Relaxed structures: MoAu2

In MoAu2, a fraction x of the Mo atoms was replaced by W. Every composition used one cell of 12 atoms with 4 of these sites, and the atoms and the lattice relaxed.

Mo3WAu8 (Imm2), relaxed in PBEsol (Quantum ESPRESSO):
{"group": "Imm2", "cell": {"a": 8.456, "b": 9.326, "c": 4.951}, "sites": [["Au", "4c", 0.1633, 0, 0.6623], ["Au", "4c", 0.1653, 0.5, 0.6601], ["Au", "8e", 0.1637, 0.2495, 0.3386], ["Mo", "2b", 0, 0.5, 0.1397], ["Mo", "4d", 0, 0.2513, 0.8588], ["W", "2a", 0, 0, 0.1435]]}

MoWAu4 (Amm2), relaxed in r2SCAN (VASP):
{"group": "Amm2", "cell": {"a": 4.715, "b": 8.507, "c": 5.005}, "sites": [["Au", "4d", 0, 0.1633, 0.6599], ["Au", "4e", 0.5, 0.1646, 0.3405], ["Mo", "2a", 0, 0, 0.1368], ["W", "2b", 0.5, 0, 0.8623]]}

MoWAu4 (Amm2), relaxed in PBEsol (Quantum ESPRESSO):
{"group": "Amm2", "cell": {"a": 4.674, "b": 8.446, "c": 4.949}, "sites": [["Au", "4d", 0, 0.1635, 0.6615], ["Au", "4e", 0.5, 0.1646, 0.3388], ["Mo", "2a", 0, 0, 0.1413], ["W", "2b", 0.5, 0, 0.858]]}

MoW3Au8 (Imm2), relaxed in PBEsol (Quantum ESPRESSO):
{"group": "Imm2", "cell": {"a": 8.435, "b": 9.373, "c": 4.949}, "sites": [["Au", "4c", 0.1629, 0.5, 0.3383], ["Au", "4c", 0.165, 0, 0.3398], ["Au", "8e", 0.1644, 0.2503, 0.6608], ["Mo", "2a", 0, 0, 0.8604], ["W", "2b", 0, 0.5, 0.857], ["W", "4d", 0, 0.2488, 0.1416]]}

WAu2 (Cmcm), relaxed in r2SCAN (VASP):
{"group": "Cmcm", "cell": {"a": 8.469, "b": 4.999, "c": 4.746}, "sites": [["Au", "8g", 0.1641, 0.342, 0.75], ["W", "4c", 0, 0.1363, 0.25]]}

WAu2 (Cmcm), relaxed in PBEsol (Quantum ESPRESSO):
{"group": "Cmcm", "cell": {"a": 8.422, "b": 4.947, "c": 4.701}, "sites": [["Au", "8g", 0.1642, 0.3398, 0.75], ["W", "4c", 0, 0.1411, 0.25]]}
